Y2SiGeO7 (P43)

This crystal was built from Y2Ge2O7 (P43212) by replacing 50% of the Ge by Si in an ordered pattern.

Method
HSE06: hybrid DFT (our DFT code), gave the structure
r2SCAN: meta-GGA DFT (our DFT code), relaxed for itself
SevenNet-0+D3(BJ): machine-learned potential, relaxed for itself

Computing times, on virtual CPUs of a shared AMD EPYC server
Method | k-points | One run
HSE06 (our DFT code) | 2×2×1 | 64 s on 2 CPUs
r2SCAN (our DFT code) | 3×3×2 | 1.9 min on 2 CPUs
LAK (VASP) | 3×3×2 | not given
DD-RSH-CAM (our DFT code) | 2×2×1 | 95 s on 2 CPUs
SevenNet-0+D3(BJ) | n/a | under 1 s on 1 CPU
One run is the wall time to compute the 44-atom cell from scratch, at fixed geometry with those k-points, plus any analysis of its bands, orbitals and charges, which differs between methods. One run of DD-RSH-CAM (our DFT code) leaves out the run for its permittivity. Semilocal runs correct the energies, forces and stresses of HSE06 (our DFT code) for a coarse k-mesh, and a single run's time leaves them out.

The HSE06 k-mesh is coarse, which can put its gap about 0.1 eV off.

Structure
data_Y2SiGeO7
_symmetry_space_group_name_H-M 'P43'
_symmetry_Int_Tables_number 78
_cell_length_a 6.725
_cell_length_b 6.725
_cell_length_c 12.255
_cell_angle_alpha 90
_cell_angle_beta 90
_cell_angle_gamma 90
loop_
_atom_site_label
_atom_site_fract_x
_atom_site_fract_y
_atom_site_fract_z
O1 0.1385 0.1924 0.051
O2 0.3056 0.3577 0.4563
O3 0.3378 0.5423 0.0747
O4 0.1656 0.0724 0.679
O5 0.1935 0.3159 0.2458
O6 0.5328 0.0885 0.6188
O7 0.5585 0.0223 0.3708
Si1 0.1571 0.3977 0.1204
Ge1 0.0926 0.3505 0.3772
Y1 0.146 0.8677 0.1191
Y2 0.6139 0.3484 0.3868

Properties
Method | Band gap (eV) | Formation energy (eV/atom) | Volume per atom (Å³) | Bulk modulus (GPa)
HSE06 | 6.34 | −3.052 | 12.60 | 150
r2SCAN | 5.18 | −3.179 | 12.62 | 151
SevenNet-0+D3(BJ) | n/a | −3.021 | 12.77 | 141

In HSE06 the gap is indirect. The hybrid DD-RSH-CAM in our DFT code disagrees on the band gap, giving 8.28 eV. TM in the program VASP has no result, as its relaxation didn't settle in 14 steps.

Stability
At 0 K, PBEsol in our DFT code finds no imaginary vibration at the zone centre.